Relaxed structures: In7GaP5As3

One point defect at a time was put into In7GaP5As3: In vacancy (site 1 of 7); In vacancy (site 2 of 7). The perfect cell has 48 atoms. Its lattice was held, and the atoms relaxed.

A neutral In vacancy (site 1 of 7) in In7GaP5As3 (P3m1), 48-atom cell, relaxed in r2SCAN:
{"group": "P31m", "cell": {"a": 7.243, "c": 27.526}, "sites": [["As", "1a", 0, 0, 0.0338], ["As", "1a", 0, 0, 0.7962], ["As", "2b", "1/3", "2/3", 0.0317], ["As", "2b", "1/3", "2/3", 0.781], ["As", "3c", 0, 0.6662, 0.4012], ["Ga", "1a", 0, 0, 0.3726], ["Ga", "2b", "1/3", "2/3", 0.3725], ["In", "1a", 0, 0, 0.1295], ["In", "1a", 0, 0, 0.6219], ["In", "2b", "1/3", "2/3", 0.1281], ["In", "2b", "1/3", "2/3", 0.6245], ["In", "2b", "1/3", "2/3", 0.8781], ["In", "3c", 0, 0.6654, 0.4982], ["In", "3c", 0, 0.6663, 0.254], ["In", "3c", 0, 0.6698, 0.9939], ["In", "3c", 0, 0.6842, 0.7489], ["P", "1a", 0, 0, 0.2858], ["P", "1a", 0, 0, 0.5286], ["P", "2b", "1/3", "2/3", 0.2858], ["P", "2b", "1/3", "2/3", 0.5303], ["P", "3c", 0, 0.6658, 0.1606], ["P", "3c", 0, 0.6697, 0.6549], ["P", "3c", 0, 0.6897, 0.9022]]}

A neutral In vacancy (site 1 of 7) in In7GaP5As3 (P3m1), 48-atom cell, relaxed in PBEsol:
{"group": "P31m", "cell": {"a": 7.212, "c": 27.396}, "sites": [["As", "1a", 0, 0, 0.197], ["As", "1a", 0, 0, 0.9669], ["As", "2b", "1/3", "2/3", 0.2187], ["As", "2b", "1/3", "2/3", 0.9702], ["As", "3c", 0, 0.3339, 0.5986], ["Ga", "1a", 0, 0, 0.6273], ["Ga", "2b", "1/3", "2/3", 0.6275], ["In", "1a", 0, 0, 0.3779], ["In", "1a", 0, 0, 0.871], ["In", "2b", "1/3", "2/3", 0.1214], ["In", "2b", "1/3", "2/3", 0.374], ["In", "2b", "1/3", "2/3", 0.8732], ["In", "3c", 0, 0.3097, 0.2495], ["In", "3c", 0, 0.3286, 0.0081], ["In", "3c", 0, 0.3338, 0.7466], ["In", "3c", 0, 0.3354, 0.5011], ["P", "1a", 0, 0, 0.4712], ["P", "1a", 0, 0, 0.7146], ["P", "2b", "1/3", "2/3", 0.4685], ["P", "2b", "1/3", "2/3", 0.7146], ["P", "3c", 0, 0.3015, 0.1002], ["P", "3c", 0, 0.3287, 0.3437], ["P", "3c", 0, 0.3347, 0.8403]]}

A neutral In vacancy (site 2 of 7) in In7GaP5As3 (P3m1), 48-atom cell, relaxed in r2SCAN:
{"group": "P31m", "cell": {"a": 7.243, "c": 27.526}, "sites": [["As", "1a", 0, 0, 0.3996], ["As", "2b", "1/3", "2/3", 0.3999], ["As", "3c", 0, 0.2854, 0.0304], ["As", "3c", 0, 0.3316, 0.7833], ["Ga", "3c", 0, 0.3342, 0.3711], ["In", "1a", 0, 0, 0.2541], ["In", "1a", 0, 0, 0.4966], ["In", "1a", 0, 0, 0.7463], ["In", "2b", "1/3", "2/3", 0.0033], ["In", "2b", "1/3", "2/3", 0.2517], ["In", "2b", "1/3", "2/3", 0.4967], ["In", "2b", "1/3", "2/3", 0.7476], ["In", "3c", 0, 0.3236, 0.8812], ["In", "3c", 0, 0.3287, 0.1263], ["In", "3c", 0, 0.3339, 0.622], ["P", "1a", 0, 0, 0.1616], ["P", "1a", 0, 0, 0.6531], ["P", "1a", 0, 0, 0.9166], ["P", "2b", "1/3", "2/3", 0.1581], ["P", "2b", "1/3", "2/3", 0.6539], ["P", "2b", "1/3", "2/3", 0.9091], ["P", "3c", 0, 0.3334, 0.5284], ["P", "3c", 0, 0.3348, 0.2845]]}

A neutral In vacancy (site 2 of 7) in In7GaP5As3 (P3m1), 48-atom cell, relaxed in PBEsol:
{"group": "P31m", "cell": {"a": 7.212, "c": 27.396}, "sites": [["As", "1a", 0, 0, 0.6007], ["As", "2b", "1/3", "2/3", 0.6003], ["As", "3c", 0, 0.6693, 0.2155], ["As", "3c", 0, 0.7266, 0.9713], ["Ga", "3c", 0, 0.6656, 0.6294], ["In", "1a", 0, 0, 0.2535], ["In", "1a", 0, 0, 0.5034], ["In", "1a", 0, 0, 0.7464], ["In", "2b", "1/3", "2/3", 0.2515], ["In", "2b", "1/3", "2/3", 0.5032], ["In", "2b", "1/3", "2/3", 0.7497], ["In", "2b", "1/3", "2/3", 0.9958], ["In", "3c", 0, 0.6657, 0.3777], ["In", "3c", 0, 0.6726, 0.8752], ["In", "3c", 0, 0.6792, 0.1174], ["P", "1a", 0, 0, 0.0788], ["P", "1a", 0, 0, 0.3467], ["P", "1a", 0, 0, 0.8389], ["P", "2b", "1/3", "2/3", 0.0902], ["P", "2b", "1/3", "2/3", 0.3454], ["P", "2b", "1/3", "2/3", 0.8435], ["P", "3c", 0, 0.6646, 0.7163], ["P", "3c", 0, 0.6665, 0.4714]]}
